Crystal record: CuCo2O2S2 (Imma)

The starting structure is that of CuCo2S4 (Fd-3m), with half of the S replaced by O in one ordered arrangement.

We optimised the atoms and lattice with plane-wave PBEsol in VASP, keeping the symmetry. We then ran PBE+U (GPAW; U = 3.3 eV on Co 3d, U = 5.0 eV on Cu 3d) and LAK (VASP) on the result. For comparison we relaxed it with the machine-learned potential SevenNet-0.

Computing times, on virtual CPUs of a shared server
Method | k-points | One run
PBEsol (VASP) | 7×7×7 | 3 min on 4 CPUs
LAK (VASP) | 7×7×7 | 9.5 min on 8 CPUs
SevenNet-0 | n/a | under 1 s on 1 CPU
One run is the wall time to compute the 14-atom cell from scratch, at fixed geometry with those k-points, plus any analysis of its bands, orbitals and charges, which differs between methods.

The density of states is a broadened average over interpolated bands, and can be 20% or more from the value at the Fermi level itself. The orbitals' densities at the program's own Fermi level add up to more than the PBEsol density of states. Two such values in three are over 10% too low, and some by half. The properties listed below are for a state with no moment on Co. The formation energy's elemental references include the S8 molecule. The k-mesh alone can make changes of about 3% in the density of states, so its trend here is hardly resolved.

data_CuCo2O2S2
_symmetry_space_group_name_H-M 'Imma'
_symmetry_Int_Tables_number 74
_cell_length_a 5.868
_cell_length_b 6.503
_cell_length_c 8.45
_cell_angle_alpha 90
_cell_angle_beta 90
_cell_angle_gamma 90
loop_
_atom_site_label
_atom_site_fract_x
_atom_site_fract_y
_atom_site_fract_z
O1 0 0.558 0.2231
S1 0.2463 0.25 0.0152
Co1 0.25 0.25 0.75
Co2 0 0 0
Cu1 0 0.25 0.2875

At 0 K, SevenNet-0 finds it unstable, with imaginary vibration at the zone centre (down to 59i cm⁻¹).

Property | Method and value
Formation energy (eV/atom) | PBEsol gives −0.655
Volume per atom (Å³) | PBEsol gives 11.52, SevenNet-0 gives 11.20
Bulk modulus (GPa) | SevenNet-0 gives 131
Density of states within 0.4 eV of E_F (states/eV per atom) | PBEsol gives 0.56, PBE+U gives 0.38, LAK gives 0.43

It has no band gap in PBEsol.